Relaxed structures: Cd4S2TeSe

In Cd4S2TeSe, one Te atom in 4 was replaced by P or I. All runs used one cell of 32 atoms, in which the atoms and the lattice relaxed.

P substituting for Te in Cd4S2TeSe (I-42m), 1 in 4, relaxed in PBEsol (VASP):
{"group": "I-4m2", "cell": {"a": 8.462, "c": 24.341}, "sites": [["Cd", "8i", 0, 0.236, 0.4386], ["Cd", "8i", 0, 0.2375, 0.6822], ["Cd", "8i", 0, 0.2427, 0.1798], ["Cd", "8i", 0, 0.2638, 0.9324], ["P", "2b", 0, 0, 0.5], ["S", "16j", 0.2463, 0.2477, 0.3766], ["Se", "4e", 0, 0, 0.2478], ["Se", "4f", 0, 0.5, 0.0019], ["Te", "2a", 0, 0, 0], ["Te", "2c", 0, 0.5, 0.25], ["Te", "2d", 0, 0.5, 0.75]]}

I substituting for Te in Cd4S2TeSe (I-42m), 1 in 4, relaxed in PBEsol (VASP):
{"group": "I-4m2", "cell": {"a": 8.613, "c": 24.346}, "sites": [["Cd", "8i", 0, 0.2389, 0.6831], ["Cd", "8i", 0, 0.2396, 0.1824], ["Cd", "8i", 0, 0.258, 0.9317], ["Cd", "8i", 0, 0.2784, 0.4272], ["I", "2b", 0, 0, 0.5], ["S", "16j", 0.2487, 0.2507, 0.6253], ["Se", "4e", 0, 0, 0.2495], ["Se", "4f", 0, 0.5, 0.5012], ["Te", "2a", 0, 0, 0], ["Te", "2c", 0, 0.5, 0.25], ["Te", "2d", 0, 0.5, 0.75]]}
